Relaxed structures: In2ClBr

Biaxial strain was applied to a sheet of In2ClBr in its plane. Positive strain is tensile. Only the atoms relaxed in the strained cells.

A sheet of In2ClBr, relaxed in r2SCAN (VASP):
4
Lattice="4.4598 0 0 0 4.4598 0 0 0 16.4303" pbc="T T F"
In 2.23 2.23 6.472
Cl 0 0 7.169
Br 2.23 2.23 9.377
In 0 0 10.004

A sheet of In2ClBr, relaxed in PBE (GPAW):
4
Lattice="4.5632 0 0 0 4.5632 0 0 0 16.4303" pbc="T T F"
In 2.282 2.282 6.536
Cl 0 0 7.043
Br 2.282 2.282 9.513
In 0 0 9.93

A sheet of In2ClBr, relaxed in PBEsol (Quantum ESPRESSO):
4
Lattice="4.3926 0 0 0 4.3926 0 0 0 16.4303" pbc="T T F"
In 2.196 2.196 6.516
Cl 0 0 7.117
Br 2.196 2.196 9.43
In 0 0 9.96

A sheet of In2ClBr, +1% biaxial strain in its plane, relaxed in r2SCAN (VASP):
4
Lattice="4.5045 0 0 0 4.5045 0 0 0 16.4303" pbc="T T F"
In 2.252 2.252 6.495
Cl 0 0 7.158
Br 2.252 2.252 9.393
In 0 0 9.977

A sheet of In2ClBr, +1% biaxial strain in its plane, relaxed in PBE (GPAW):
4
Lattice="4.6088 0 0 0 4.6088 0 0 0 16.4303" pbc="T T F"
In 2.304 2.304 6.56
Cl 0 0 7.032
Br 2.304 2.304 9.528
In 0 0 9.903

A sheet of In2ClBr, +1% biaxial strain in its plane, relaxed in PBEsol (Quantum ESPRESSO):
4
Lattice="4.4364 0 0 0 4.4364 0 0 0 16.4303" pbc="T T F"
In 2.218 2.218 6.543
Cl 0 0 7.1
Br 2.218 2.218 9.452
In 0 0 9.928

A sheet of In2ClBr, +2% biaxial strain in its plane, relaxed in r2SCAN (VASP):
4
Lattice="4.5491 0 0 0 4.5491 0 0 0 16.4303" pbc="T T F"
In 2.275 2.275 6.517
Cl 0 0 7.148
Br 2.275 2.275 9.407
In 0 0 9.951

A sheet of In2ClBr, +2% biaxial strain in its plane, relaxed in PBE (GPAW):
4
Lattice="4.6545 0 0 0 4.6545 0 0 0 16.4303" pbc="T T F"
In 2.327 2.327 6.581
Cl 0 0 7.024
Br 2.327 2.327 9.54
In 0 0 9.878

A sheet of In2ClBr, +2% biaxial strain in its plane, relaxed in PBEsol (Quantum ESPRESSO):
4
Lattice="4.4804 0 0 0 4.4804 0 0 0 16.4303" pbc="T T F"
In 2.24 2.24 6.569
Cl 0 0 7.083
Br 2.24 2.24 9.473
In 0 0 9.898

A sheet of In2ClBr, +3% biaxial strain in its plane, relaxed in r2SCAN (VASP):
4
Lattice="4.5937 0 0 0 4.5937 0 0 0 16.4303" pbc="T T F"
In 2.297 2.297 6.537
Cl 0 0 7.139
Br 2.297 2.297 9.419
In 0 0 9.928

A sheet of In2ClBr, +3% biaxial strain in its plane, relaxed in PBE (GPAW):
4
Lattice="4.7001 0 0 0 4.7001 0 0 0 16.4303" pbc="T T F"
In 2.35 2.35 6.6
Cl 0 0 7.017
Br 2.35 2.35 9.549
In 0 0 9.856

A sheet of In2ClBr, +3% biaxial strain in its plane, relaxed in PBEsol (Quantum ESPRESSO):
4
Lattice="4.5243 0 0 0 4.5243 0 0 0 16.4303" pbc="T T F"
In 2.262 2.262 6.591
Cl 0 0 7.07
Br 2.262 2.262 9.49
In 0 0 9.871
